Relaxed structures: Ga3AsSb2

Hydrostatic pressure was applied to Ga3AsSb2. The atoms and the lattice relaxed at each pressure.

Ga3AsSb2 (P3m1), relaxed in GAM (VASP):
{"group": "P3m1", "cell": {"a": 4.363, "c": 10.671}, "sites": [["As", "1a", 0, 0, 0.9155], ["Ga", "1a", 0, 0, 0.6785], ["Ga", "1b", "1/3", "2/3", 0.9884], ["Ga", "1c", "2/3", "1/3", 0.3336], ["Sb", "1b", "1/3", "2/3", 0.2449], ["Sb", "1c", "2/3", "1/3", 0.5891]]}

Ga3AsSb2 (P3m1), relaxed in r2SCAN+SOC (our DFT code):
{"group": "P3m1", "cell": {"a": 4.233, "c": 10.366}, "sites": [["As", "1a", 0, 0, 0.916], ["Ga", "1a", 0, 0, 0.679], ["Ga", "1b", "1/3", "2/3", 0.9877], ["Ga", "1c", "2/3", "1/3", 0.334], ["Sb", "1b", "1/3", "2/3", 0.2442], ["Sb", "1c", "2/3", "1/3", 0.5891]]}

Ga3AsSb2 (P3m1), relaxed in HISS+SOC (our DFT code):
{"group": "P3m1", "cell": {"a": 4.208, "c": 10.305}, "sites": [["As", "1a", 0, 0, 0.9161], ["Ga", "1a", 0, 0, 0.6787], ["Ga", "1b", "1/3", "2/3", 0.9881], ["Ga", "1c", "2/3", "1/3", 0.3339], ["Sb", "1b", "1/3", "2/3", 0.2443], ["Sb", "1c", "2/3", "1/3", 0.5889]]}

Ga3AsSb2 (P3m1), at 2 GPa, relaxed in r2SCAN (our DFT code):
{"group": "P3m1", "cell": {"a": 4.188, "c": 10.259}, "sites": [["As", "1a", 0, 0, 0.9164], ["Ga", "1a", 0, 0, 0.6791], ["Ga", "1b", "1/3", "2/3", 0.9876], ["Ga", "1c", "2/3", "1/3", 0.334], ["Sb", "1b", "1/3", "2/3", 0.2439], ["Sb", "1c", "2/3", "1/3", 0.5889]]}

Ga3AsSb2 (P3m1), at 2 GPa, relaxed in PBEsol (our DFT code):
{"group": "P3m1", "cell": {"a": 4.174, "c": 10.226}, "sites": [["As", "1a", 0, 0, 0.9171], ["Ga", "1a", 0, 0, 0.6795], ["Ga", "1b", "1/3", "2/3", 0.9871], ["Ga", "1c", "2/3", "1/3", 0.3341], ["Sb", "1b", "1/3", "2/3", 0.2435], ["Sb", "1c", "2/3", "1/3", 0.5888]]}

Ga3AsSb2 (P3m1), at 2 GPa, relaxed in GAM (VASP):
{"group": "P3m1", "cell": {"a": 4.3, "c": 10.523}, "sites": [["As", "1a", 0, 0, 0.9161], ["Ga", "1a", 0, 0, 0.6789], ["Ga", "1b", "1/3", "2/3", 0.9883], ["Ga", "1c", "2/3", "1/3", 0.3334], ["Sb", "1b", "1/3", "2/3", 0.2444], ["Sb", "1c", "2/3", "1/3", 0.5888]]}

Ga3AsSb2 (P3m1), at 2 GPa, relaxed in r2SCAN+SOC (our DFT code):
{"group": "P3m1", "cell": {"a": 4.187, "c": 10.259}, "sites": [["As", "1a", 0, 0, 0.9165], ["Ga", "1a", 0, 0, 0.6792], ["Ga", "1b", "1/3", "2/3", 0.9875], ["Ga", "1c", "2/3", "1/3", 0.334], ["Sb", "1b", "1/3", "2/3", 0.2439], ["Sb", "1c", "2/3", "1/3", 0.5889]]}

Ga3AsSb2 (P3m1), at 2 GPa, relaxed in HSE06 (our DFT code):
{"group": "P3m1", "cell": {"a": 4.194, "c": 10.273}, "sites": [["As", "1a", 0, 0, 0.9166], ["Ga", "1a", 0, 0, 0.6789], ["Ga", "1b", "1/3", "2/3", 0.9878], ["Ga", "1c", "2/3", "1/3", 0.334], ["Sb", "1b", "1/3", "2/3", 0.244], ["Sb", "1c", "2/3", "1/3", 0.5888]]}

Ga3AsSb2 (P3m1), at 2 GPa, relaxed in HISS+SOC (our DFT code):
{"group": "P3m1", "cell": {"a": 4.167, "c": 10.208}, "sites": [["As", "1a", 0, 0, 0.9165], ["Ga", "1a", 0, 0, 0.6789], ["Ga", "1b", "1/3", "2/3", 0.9879], ["Ga", "1c", "2/3", "1/3", 0.334], ["Sb", "1b", "1/3", "2/3", 0.244], ["Sb", "1c", "2/3", "1/3", 0.5888]]}

Ga3AsSb2 (P3m1), at 2 GPa, relaxed in LDA (CP2K):
{"group": "P3m1", "cell": {"a": 4.145, "c": 10.146}, "sites": [["As", "1a", 0, 0, 0.917], ["Ga", "1a", 0, 0, 0.6789], ["Ga", "1b", "1/3", "2/3", 0.9876], ["Ga", "1c", "2/3", "1/3", 0.334], ["Sb", "1b", "1/3", "2/3", 0.2438], ["Sb", "1c", "2/3", "1/3", 0.5888]]}

Ga3AsSb2 (P3m1), at 4 GPa, relaxed in r2SCAN (our DFT code):
{"group": "P3m1", "cell": {"a": 4.148, "c": 10.167}, "sites": [["As", "1a", 0, 0, 0.9168], ["Ga", "1a", 0, 0, 0.6794], ["Ga", "1b", "1/3", "2/3", 0.9873], ["Ga", "1c", "2/3", "1/3", 0.3341], ["Sb", "1b", "1/3", "2/3", 0.2436], ["Sb", "1c", "2/3", "1/3", 0.5888]]}

Ga3AsSb2 (P3m1), at 4 GPa, relaxed in PBEsol (our DFT code):
{"group": "P3m1", "cell": {"a": 4.133, "c": 10.131}, "sites": [["As", "1a", 0, 0, 0.9175], ["Ga", "1a", 0, 0, 0.6797], ["Ga", "1b", "1/3", "2/3", 0.9868], ["Ga", "1c", "2/3", "1/3", 0.3341], ["Sb", "1b", "1/3", "2/3", 0.2431], ["Sb", "1c", "2/3", "1/3", 0.5887]]}

Ga3AsSb2 (P3m1), at 4 GPa, relaxed in GAM (VASP):
{"group": "P3m1", "cell": {"a": 4.248, "c": 10.4}, "sites": [["As", "1a", 0, 0, 0.9165], ["Ga", "1a", 0, 0, 0.6792], ["Ga", "1b", "1/3", "2/3", 0.9876], ["Ga", "1c", "2/3", "1/3", 0.3339], ["Sb", "1b", "1/3", "2/3", 0.2439], ["Sb", "1c", "2/3", "1/3", 0.589]]}

Ga3AsSb2 (P3m1), at 4 GPa, relaxed in r2SCAN+SOC (our DFT code):
{"group": "P3m1", "cell": {"a": 4.148, "c": 10.166}, "sites": [["As", "1a", 0, 0, 0.9169], ["Ga", "1a", 0, 0, 0.6794], ["Ga", "1b", "1/3", "2/3", 0.9873], ["Ga", "1c", "2/3", "1/3", 0.3341], ["Sb", "1b", "1/3", "2/3", 0.2435], ["Sb", "1c", "2/3", "1/3", 0.5888]]}

Ga3AsSb2 (P3m1), at 4 GPa, relaxed in HSE06 (our DFT code):
{"group": "P3m1", "cell": {"a": 4.154, "c": 10.181}, "sites": [["As", "1a", 0, 0, 0.917], ["Ga", "1a", 0, 0, 0.6792], ["Ga", "1b", "1/3", "2/3", 0.9876], ["Ga", "1c", "2/3", "1/3", 0.334], ["Sb", "1b", "1/3", "2/3", 0.2436], ["Sb", "1c", "2/3", "1/3", 0.5886]]}

Ga3AsSb2 (P3m1), at 4 GPa, relaxed in HISS+SOC (our DFT code):
{"group": "P3m1", "cell": {"a": 4.13, "c": 10.124}, "sites": [["As", "1a", 0, 0, 0.9168], ["Ga", "1a", 0, 0, 0.6791], ["Ga", "1b", "1/3", "2/3", 0.9877], ["Ga", "1c", "2/3", "1/3", 0.334], ["Sb", "1b", "1/3", "2/3", 0.2437], ["Sb", "1c", "2/3", "1/3", 0.5887]]}

Ga3AsSb2 (P3m1), at 4 GPa, relaxed in LDA (CP2K):
{"group": "P3m1", "cell": {"a": 4.107, "c": 10.057}, "sites": [["As", "1a", 0, 0, 0.9173], ["Ga", "1a", 0, 0, 0.6791], ["Ga", "1b", "1/3", "2/3", 0.9874], ["Ga", "1c", "2/3", "1/3", 0.334], ["Sb", "1b", "1/3", "2/3", 0.2435], ["Sb", "1c", "2/3", "1/3", 0.5887]]}

Ga3AsSb2 (P3m1), at 6 GPa, relaxed in r2SCAN (our DFT code):
{"group": "P3m1", "cell": {"a": 4.113, "c": 10.085}, "sites": [["As", "1a", 0, 0, 0.9172], ["Ga", "1a", 0, 0, 0.6796], ["Ga", "1b", "1/3", "2/3", 0.9871], ["Ga", "1c", "2/3", "1/3", 0.3342], ["Sb", "1b", "1/3", "2/3", 0.2432], ["Sb", "1c", "2/3", "1/3", 0.5887]]}

Ga3AsSb2 (P3m1), at 6 GPa, relaxed in PBEsol (our DFT code):
{"group": "P3m1", "cell": {"a": 4.097, "c": 10.049}, "sites": [["As", "1a", 0, 0, 0.9179], ["Ga", "1a", 0, 0, 0.68], ["Ga", "1b", "1/3", "2/3", 0.9866], ["Ga", "1c", "2/3", "1/3", 0.3342], ["Sb", "1b", "1/3", "2/3", 0.2428], ["Sb", "1c", "2/3", "1/3", 0.5885]]}

Ga3AsSb2 (P3m1), at 6 GPa, relaxed in GAM (VASP):
{"group": "P3m1", "cell": {"a": 4.203, "c": 10.296}, "sites": [["As", "1a", 0, 0, 0.9168], ["Ga", "1a", 0, 0, 0.6794], ["Ga", "1b", "1/3", "2/3", 0.9873], ["Ga", "1c", "2/3", "1/3", 0.334], ["Sb", "1b", "1/3", "2/3", 0.2436], ["Sb", "1c", "2/3", "1/3", 0.5889]]}

Ga3AsSb2 (P3m1), at 6 GPa, relaxed in r2SCAN+SOC (our DFT code):
{"group": "P3m1", "cell": {"a": 4.112, "c": 10.085}, "sites": [["As", "1a", 0, 0, 0.9173], ["Ga", "1a", 0, 0, 0.6797], ["Ga", "1b", "1/3", "2/3", 0.9871], ["Ga", "1c", "2/3", "1/3", 0.3342], ["Sb", "1b", "1/3", "2/3", 0.2432], ["Sb", "1c", "2/3", "1/3", 0.5886]]}

Ga3AsSb2 (P3m1), at 6 GPa, relaxed in HSE06 (our DFT code):
{"group": "P3m1", "cell": {"a": 4.118, "c": 10.1}, "sites": [["As", "1a", 0, 0, 0.9173], ["Ga", "1a", 0, 0, 0.6794], ["Ga", "1b", "1/3", "2/3", 0.9874], ["Ga", "1c", "2/3", "1/3", 0.3341], ["Sb", "1b", "1/3", "2/3", 0.2433], ["Sb", "1c", "2/3", "1/3", 0.5885]]}

Ga3AsSb2 (P3m1), at 6 GPa, relaxed in HISS+SOC (our DFT code):
{"group": "P3m1", "cell": {"a": 4.097, "c": 10.049}, "sites": [["As", "1a", 0, 0, 0.9171], ["Ga", "1a", 0, 0, 0.6793], ["Ga", "1b", "1/3", "2/3", 0.9875], ["Ga", "1c", "2/3", "1/3", 0.3341], ["Sb", "1b", "1/3", "2/3", 0.2434], ["Sb", "1c", "2/3", "1/3", 0.5886]]}

Ga3AsSb2 (P3m1), at 6 GPa, relaxed in LDA (CP2K):
{"group": "P3m1", "cell": {"a": 4.073, "c": 9.978}, "sites": [["As", "1a", 0, 0, 0.9177], ["Ga", "1a", 0, 0, 0.6793], ["Ga", "1b", "1/3", "2/3", 0.9872], ["Ga", "1c", "2/3", "1/3", 0.334], ["Sb", "1b", "1/3", "2/3", 0.2432], ["Sb", "1c", "2/3", "1/3", 0.5886]]}

Ga3AsSb2 (P3m1), at 8 GPa, relaxed in r2SCAN (our DFT code):
{"group": "P3m1", "cell": {"a": 4.081, "c": 10.012}, "sites": [["As", "1a", 0, 0, 0.9175], ["Ga", "1a", 0, 0, 0.6798], ["Ga", "1b", "1/3", "2/3", 0.9869], ["Ga", "1c", "2/3", "1/3", 0.3342], ["Sb", "1b", "1/3", "2/3", 0.243], ["Sb", "1c", "2/3", "1/3", 0.5886]]}

Ga3AsSb2 (P3m1), at 8 GPa, relaxed in PBEsol (our DFT code):
{"group": "P3m1", "cell": {"a": 4.065, "c": 9.975}, "sites": [["As", "1a", 0, 0, 0.9182], ["Ga", "1a", 0, 0, 0.6803], ["Ga", "1b", "1/3", "2/3", 0.9864], ["Ga", "1c", "2/3", "1/3", 0.3342], ["Sb", "1b", "1/3", "2/3", 0.2425], ["Sb", "1c", "2/3", "1/3", 0.5884]]}

Ga3AsSb2 (P3m1), at 8 GPa, relaxed in GAM (VASP):
{"group": "P3m1", "cell": {"a": 4.164, "c": 10.207}, "sites": [["As", "1a", 0, 0, 0.9171], ["Ga", "1a", 0, 0, 0.6796], ["Ga", "1b", "1/3", "2/3", 0.9871], ["Ga", "1c", "2/3", "1/3", 0.3342], ["Sb", "1b", "1/3", "2/3", 0.2433], ["Sb", "1c", "2/3", "1/3", 0.5888]]}

Ga3AsSb2 (P3m1), at 8 GPa, relaxed in r2SCAN+SOC (our DFT code):
{"group": "P3m1", "cell": {"a": 4.08, "c": 10.012}, "sites": [["As", "1a", 0, 0, 0.9176], ["Ga", "1a", 0, 0, 0.6799], ["Ga", "1b", "1/3", "2/3", 0.9868], ["Ga", "1c", "2/3", "1/3", 0.3342], ["Sb", "1b", "1/3", "2/3", 0.2429], ["Sb", "1c", "2/3", "1/3", 0.5885]]}

Ga3AsSb2 (P3m1), at 8 GPa, relaxed in HSE06 (our DFT code):
{"group": "P3m1", "cell": {"a": 4.086, "c": 10.027}, "sites": [["As", "1a", 0, 0, 0.9176], ["Ga", "1a", 0, 0, 0.6797], ["Ga", "1b", "1/3", "2/3", 0.9871], ["Ga", "1c", "2/3", "1/3", 0.3342], ["Sb", "1b", "1/3", "2/3", 0.243], ["Sb", "1c", "2/3", "1/3", 0.5884]]}

Ga3AsSb2 (P3m1), at 8 GPa, relaxed in HISS+SOC (our DFT code):
{"group": "P3m1", "cell": {"a": 4.068, "c": 9.98}, "sites": [["As", "1a", 0, 0, 0.9174], ["Ga", "1a", 0, 0, 0.6796], ["Ga", "1b", "1/3", "2/3", 0.9872], ["Ga", "1c", "2/3", "1/3", 0.3341], ["Sb", "1b", "1/3", "2/3", 0.2432], ["Sb", "1c", "2/3", "1/3", 0.5885]]}

Ga3AsSb2 (P3m1), at 8 GPa, relaxed in LDA (CP2K):
{"group": "P3m1", "cell": {"a": 4.043, "c": 9.907}, "sites": [["As", "1a", 0, 0, 0.918], ["Ga", "1a", 0, 0, 0.6795], ["Ga", "1b", "1/3", "2/3", 0.9869], ["Ga", "1c", "2/3", "1/3", 0.3341], ["Sb", "1b", "1/3", "2/3", 0.2429], ["Sb", "1c", "2/3", "1/3", 0.5885]]}
